LuZnGe (P63/mmc)

LuZnGe was built from LaZnSi (P63/mmc) by replacing Si by Ge, then replacing La by Lu.

Our DFT code relaxed the cell in PBEsol, with our DFT code's soft PAW datasets, plane waves to 420 eV, Gaussian smearing of 0.1 eV. A copy was also relaxed with the hybrid HSE06 (our DFT code), the machine-learned potential SevenNet-l3i5 and r2SCAN (our DFT code).

Computing times, on virtual CPUs of a shared AMD EPYC server
Method | k-points | One run
PBEsol (our DFT code) | 10×10×4 | 11 s on 1 CPU
r2SCAN (our DFT code) | 10×10×4 | 25 s on 1 CPU
OFR2 (VASP) | 10×10×4 | not given
HSE06 (our DFT code) | 8×8×3 | 79 s on 4 CPUs
SevenNet-l3i5 | n/a | under 1 s on 1 CPU
One run is the wall time to compute the 6-atom cell from scratch, at fixed geometry with those k-points, plus any analysis of its bands, orbitals and charges, which differs between methods.

PBEsol: This metal's shear constants change too much with the k-mesh or smearing to give. HSE06 tends to make a metal's bands too wide and its moments too large, so a GGA is often nearer to measurement. The density of states is a broadened average over interpolated bands, and can be 20% or more from the value at the Fermi level itself.

Property | PBEsol | HSE06 | SevenNet-l3i5 | r2SCAN
Formation energy (eV/atom) | −0.577 | −0.585 | −0.544 | −0.611
Volume per atom (Å³) | 18.24 | 19.50 | 19.43 | 19.06
Bulk modulus (GPa) | n/a | 83 | 72 | 90
Density of states at E_F (states/eV per atom) | 0.47 | 0.41 | n/a | 0.41
Highest phonon at Γ (cm⁻¹) | 267 | 281 | 237 | 286

It has no band gap in PBEsol. It has none in HSE06 either.

At 0 K, SevenNet-l3i5 finds it unstable, with imaginary vibration at the zone centre (down to 82i cm⁻¹).

The crystal is hexagonal (P63/mmc). Its primitive cell in JSON:
{"lattice_angstrom": [[4.1613, 0.0, 0.0], [-2.0806, 3.6038, 0.0], [0.0, 0.0, 7.2989]], "species": ["Ge", "Ge", "Zn", "Zn", "Lu", "Lu"], "fractional": [[0.3333, 0.6667, 0.75], [0.6667, 0.3333, 0.25], [0.3333, 0.6667, 0.25], [0.6667, 0.3333, 0.75], [0.0, 0.0, 0.0], [0.0, 0.0, 0.5]]}